Relaxed structures: GeBiSb3Te7

In GeBiSb3Te7, one Sb atom in 9 (site 3 of 3) was replaced by Si or Sn. All runs used one cell of 36 atoms, in which the atoms and the lattice relaxed.

GeBiSb3Te7 (P3m1), relaxed in rev-vdW-DF2 (VASP):
{"group": "P3m1", "cell": {"a": 4.329, "c": 23.58}, "sites": [["Bi", "1b", "1/3", "2/3", 0.9153], ["Ge", "1a", 0, 0, 0.4992], ["Sb", "1b", "1/3", "2/3", 0.6548], ["Sb", "1c", "2/3", "1/3", 0.0875], ["Sb", "1c", "2/3", "1/3", 0.3436], ["Te", "1a", 0, 0, 0.0037], ["Te", "1a", 0, 0, 0.2708], ["Te", "1a", 0, 0, 0.7275], ["Te", "1b", "1/3", "2/3", 0.1603], ["Te", "1b", "1/3", "2/3", 0.4281], ["Te", "1c", "2/3", "1/3", 0.5701], ["Te", "1c", "2/3", "1/3", 0.839]]}

Si substituting for Sb (site 3 of 3) in GeBiSb3Te7 (P3m1), 1 in 9, relaxed in rev-vdW-DF2 (VASP):
{"group": "P31m", "cell": {"a": 7.433, "c": 23.634}, "sites": [["Bi", "1a", 0, 0, 0.0884], ["Bi", "2b", "1/3", "2/3", 0.0859], ["Ge", "3c", 0, 0.3417, 0.4971], ["Sb", "2b", "1/3", "2/3", 0.3452], ["Sb", "3c", 0, 0.6667, 0.9127], ["Sb", "3c", 0, 0.6696, 0.6547], ["Si", "1a", 0, 0, 0.3423], ["Te", "1a", 0, 0, 0.5709], ["Te", "1a", 0, 0, 0.8394], ["Te", "2b", "1/3", "2/3", 0.5706], ["Te", "2b", "1/3", "2/3", 0.8392], ["Te", "3c", 0, 0.3085, 0.2766], ["Te", "3c", 0, 0.3324, 0.9974], ["Te", "3c", 0, 0.3343, 0.7288], ["Te", "3c", 0, 0.6626, 0.1636], ["Te", "3c", 0, 0.6721, 0.4282]]}

Sn substituting for Sb (site 3 of 3) in GeBiSb3Te7 (P3m1), 1 in 9, relaxed in rev-vdW-DF2 (VASP):
{"group": "P31m", "cell": {"a": 7.471, "c": 23.686}, "sites": [["Bi", "1a", 0, 0, 0.0851], ["Bi", "2b", "1/3", "2/3", 0.0847], ["Ge", "3c", 0, 0.3348, 0.4998], ["Sb", "2b", "1/3", "2/3", 0.3433], ["Sb", "3c", 0, 0.6668, 0.9122], ["Sb", "3c", 0, 0.6679, 0.6562], ["Sn", "1a", 0, 0, 0.3459], ["Te", "1a", 0, 0, 0.5733], ["Te", "1a", 0, 0, 0.8393], ["Te", "2b", "1/3", "2/3", 0.5726], ["Te", "2b", "1/3", "2/3", 0.8394], ["Te", "3c", 0, 0.334, 0.9962], ["Te", "3c", 0, 0.3342, 0.7296], ["Te", "3c", 0, 0.3343, 0.2721], ["Te", "3c", 0, 0.6632, 0.4315], ["Te", "3c", 0, 0.6674, 0.1612]]}
